Relaxed structures: Pb3SnSeTe3

In Pb3SnSeTe3, one Te atom in 12 (site 1 of 3) was replaced by As, Sb or I. All runs used one cell of 32 atoms, in which the atoms and the lattice relaxed.

Pb3SnSeTe3 (R3m), relaxed in r2SCAN+rVV10:
{"group": "R3m", "cell": {"a": 4.499, "c": 44.076}, "sites": [["Pb", "3a", 0, 0, 0.1275], ["Pb", "3a", 0, 0, 0.3737], ["Pb", "3a", 0, 0, 0.6199], ["Se", "3a", 0, 0, 0.2481], ["Sn", "3a", 0, 0, 0.8792], ["Te", "3a", 0, 0, 0.5044], ["Te", "3a", 0, 0, 0.7504], ["Te", "3a", 0, 0, 0.9967]]}

As substituting for Te (site 1 of 3) in Pb3SnSeTe3 (R3m), 1 in 12, relaxed in r2SCAN:
{"group": "R3m", "cell": {"a": 8.963, "c": 44.606}, "sites": [["As", "3a", 0, 0, 0.9971], ["Pb", "3a", 0, 0, 0.1265], ["Pb", "3a", 0, 0, 0.3731], ["Pb", "3a", 0, 0, 0.619], ["Pb", "9b", 0.0121, 0.506, 0.621], ["Pb", "9b", 0.1701, 0.3402, 0.4582], ["Pb", "9b", 0.1793, 0.3587, 0.7022], ["Se", "3a", 0, 0, 0.2511], ["Se", "9b", 0.1667, 0.3334, 0.5835], ["Sn", "3a", 0, 0, 0.8782], ["Sn", "9b", 0.0013, 0.5007, 0.8787], ["Te", "3a", 0, 0, 0.5064], ["Te", "3a", 0, 0, 0.7505], ["Te", "9b", 0.0004, 0.5002, 0.9981], ["Te", "9b", 0.001, 0.5005, 0.7516], ["Te", "9b", 0.1668, 0.3336, 0.8393]]}

As substituting for Te (site 1 of 3) in Pb3SnSeTe3 (R3m), 1 in 12, relaxed in PBEsol:
{"group": "R3m", "cell": {"a": 8.853, "c": 43.706}, "sites": [["As", "3a", 0, 0, 0.9968], ["Pb", "3a", 0, 0, 0.1275], ["Pb", "3a", 0, 0, 0.3739], ["Pb", "3a", 0, 0, 0.6197], ["Pb", "9b", 0.0182, 0.5091, 0.6224], ["Pb", "9b", 0.169, 0.3381, 0.4597], ["Pb", "9b", 0.176, 0.3521, 0.7041], ["Se", "3a", 0, 0, 0.2495], ["Se", "9b", 0.1667, 0.3334, 0.5818], ["Sn", "3a", 0, 0, 0.8792], ["Sn", "9b", 0.0043, 0.5022, 0.8799], ["Te", "3a", 0, 0, 0.5045], ["Te", "3a", 0, 0, 0.7485], ["Te", "9b", 0.0001, 0.5001, 0.9969], ["Te", "9b", 0.0004, 0.5002, 0.7506], ["Te", "9b", 0.1667, 0.3335, 0.8382]]}

As substituting for Te (site 1 of 3) in Pb3SnSeTe3 (R3m), 1 in 12, relaxed in r2SCAN+rVV10:
{"group": "R3m", "cell": {"a": 8.915, "c": 44.013}, "sites": [["As", "3a", 0, 0, 0.0032], ["Pb", "3a", 0, 0, 0.3805], ["Pb", "3a", 0, 0, 0.6262], ["Pb", "3a", 0, 0, 0.8728], ["Pb", "9b", 0.0056, 0.5028, 0.8741], ["Pb", "9b", 0.0212, 0.5106, 0.6299], ["Pb", "9b", 0.175, 0.35, 0.7114], ["Se", "3a", 0, 0, 0.7502], ["Se", "9b", 0.0002, 0.5001, 0.7509], ["Sn", "3a", 0, 0, 0.1212], ["Sn", "9b", 0.1684, 0.3368, 0.4538], ["Te", "3a", 0, 0, 0.2507], ["Te", "3a", 0, 0, 0.4949], ["Te", "9b", 0.0001, 0.5001, 0.4948], ["Te", "9b", 0.1668, 0.3337, 0.336], ["Te", "9b", 0.1671, 0.3341, 0.5824]]}

Sb substituting for Te (site 1 of 3) in Pb3SnSeTe3 (R3m), 1 in 12, relaxed in r2SCAN:
{"group": "R3m", "cell": {"a": 9.004, "c": 44.567}, "sites": [["Pb", "3a", 0, 0, 0.1259], ["Pb", "3a", 0, 0, 0.3727], ["Pb", "3a", 0, 0, 0.6189], ["Pb", "9b", 0.0084, 0.5042, 0.6201], ["Pb", "9b", 0.1678, 0.3356, 0.4593], ["Pb", "9b", 0.171, 0.342, 0.7044], ["Sb", "3a", 0, 0, 0.9973], ["Se", "3a", 0, 0, 0.2488], ["Se", "9b", 0.0017, 0.5009, 0.2496], ["Sn", "3a", 0, 0, 0.8778], ["Sn", "9b", 0.0024, 0.5012, 0.8787], ["Te", "3a", 0, 0, 0.5058], ["Te", "3a", 0, 0, 0.7518], ["Te", "9b", 0.0008, 0.5004, 0.9978], ["Te", "9b", 0.1669, 0.3337, 0.839], ["Te", "9b", 0.1669, 0.3337, 0.0849]]}

Sb substituting for Te (site 1 of 3) in Pb3SnSeTe3 (R3m), 1 in 12, relaxed in PBEsol:
{"group": "R3m", "cell": {"a": 8.886, "c": 43.832}, "sites": [["Pb", "3a", 0, 0, 0.1272], ["Pb", "3a", 0, 0, 0.3736], ["Pb", "3a", 0, 0, 0.6197], ["Pb", "9b", 0.0078, 0.5039, 0.6208], ["Pb", "9b", 0.1677, 0.3355, 0.4602], ["Pb", "9b", 0.1703, 0.3406, 0.7055], ["Sb", "3a", 0, 0, 0.9969], ["Se", "3a", 0, 0, 0.248], ["Se", "9b", 0.0015, 0.5008, 0.2483], ["Sn", "3a", 0, 0, 0.8791], ["Sn", "9b", 0.0022, 0.5011, 0.8795], ["Te", "3a", 0, 0, 0.5047], ["Te", "3a", 0, 0, 0.7506], ["Te", "9b", 0.0005, 0.5002, 0.9968], ["Te", "9b", 0.1668, 0.3335, 0.8381], ["Te", "9b", 0.1669, 0.3337, 0.0841]]}

Sb substituting for Te (site 1 of 3) in Pb3SnSeTe3 (R3m), 1 in 12, relaxed in r2SCAN+rVV10:
{"group": "R3m", "cell": {"a": 8.948, "c": 44.138}, "sites": [["Pb", "3a", 0, 0, 0.1267], ["Pb", "3a", 0, 0, 0.3733], ["Pb", "3a", 0, 0, 0.6194], ["Pb", "9b", 0.0087, 0.5044, 0.6207], ["Pb", "9b", 0.1677, 0.3354, 0.46], ["Pb", "9b", 0.1705, 0.341, 0.7052], ["Sb", "3a", 0, 0, 0.9971], ["Se", "3a", 0, 0, 0.2482], ["Se", "9b", 0.0017, 0.5008, 0.2487], ["Sn", "3a", 0, 0, 0.8785], ["Sn", "9b", 0.0026, 0.5013, 0.8792], ["Te", "3a", 0, 0, 0.505], ["Te", "3a", 0, 0, 0.7511], ["Te", "9b", 0.0006, 0.5003, 0.9971], ["Te", "9b", 0.1668, 0.3336, 0.8384], ["Te", "9b", 0.1669, 0.3337, 0.0843]]}

I substituting for Te (site 1 of 3) in Pb3SnSeTe3 (R3m), 1 in 12, relaxed in r2SCAN:
{"group": "R3m", "cell": {"a": 9.118, "c": 44.203}, "sites": [["I", "3a", 0, 0, 0.9961], ["Pb", "3a", 0, 0, 0.1276], ["Pb", "3a", 0, 0, 0.3737], ["Pb", "3a", 0, 0, 0.6204], ["Pb", "9b", 0.0012, 0.5006, 0.1286], ["Pb", "9b", 0.0102, 0.5051, 0.3759], ["Pb", "9b", 0.1744, 0.3489, 0.9513], ["Se", "3a", 0, 0, 0.2478], ["Se", "9b", 0.0024, 0.5012, 0.2476], ["Sn", "3a", 0, 0, 0.8791], ["Sn", "9b", 0.1709, 0.3418, 0.2123], ["Te", "3a", 0, 0, 0.5042], ["Te", "3a", 0, 0, 0.7506], ["Te", "9b", 0.0003, 0.5002, 0.5043], ["Te", "9b", 0.0008, 0.5004, 0.9964], ["Te", "9b", 0.1667, 0.3335, 0.0837]]}

I substituting for Te (site 1 of 3) in Pb3SnSeTe3 (R3m), 1 in 12, relaxed in PBEsol:
{"group": "R3m", "cell": {"a": 8.979, "c": 43.674}, "sites": [["I", "3a", 0, 0, 0.0036], ["Pb", "3a", 0, 0, 0.3802], ["Pb", "3a", 0, 0, 0.6265], ["Pb", "3a", 0, 0, 0.8726], ["Pb", "9b", 0.0126, 0.5063, 0.3821], ["Pb", "9b", 0.1681, 0.3361, 0.2051], ["Pb", "9b", 0.1722, 0.3443, 0.9578], ["Se", "3a", 0, 0, 0.7527], ["Se", "9b", 0.0001, 0.5001, 0.7521], ["Sn", "3a", 0, 0, 0.1207], ["Sn", "9b", 0.005, 0.5025, 0.1211], ["Te", "3a", 0, 0, 0.2487], ["Te", "3a", 0, 0, 0.4954], ["Te", "9b", 0, 0.5, 0.0034], ["Te", "9b", 0.0005, 0.5002, 0.2495], ["Te", "9b", 0.0005, 0.5003, 0.4954]]}

I substituting for Te (site 1 of 3) in Pb3SnSeTe3 (R3m), 1 in 12, relaxed in r2SCAN+rVV10:
{"group": "R3m", "cell": {"a": 9.058, "c": 43.88}, "sites": [["I", "3a", 0, 0, 0.0037], ["Pb", "3a", 0, 0, 0.38], ["Pb", "3a", 0, 0, 0.6265], ["Pb", "3a", 0, 0, 0.8725], ["Pb", "9b", 0.0137, 0.5069, 0.3822], ["Pb", "9b", 0.1678, 0.3355, 0.2049], ["Pb", "9b", 0.172, 0.3441, 0.9577], ["Se", "3a", 0, 0, 0.7524], ["Se", "9b", 0.1672, 0.3344, 0.0855], ["Sn", "3a", 0, 0, 0.1208], ["Sn", "9b", 0.0062, 0.5031, 0.1212], ["Te", "3a", 0, 0, 0.2491], ["Te", "3a", 0, 0, 0.4956], ["Te", "9b", 0.0001, 0.5, 0.4955], ["Te", "9b", 0.0003, 0.5001, 0.2495], ["Te", "9b", 0.1669, 0.3338, 0.3368]]}
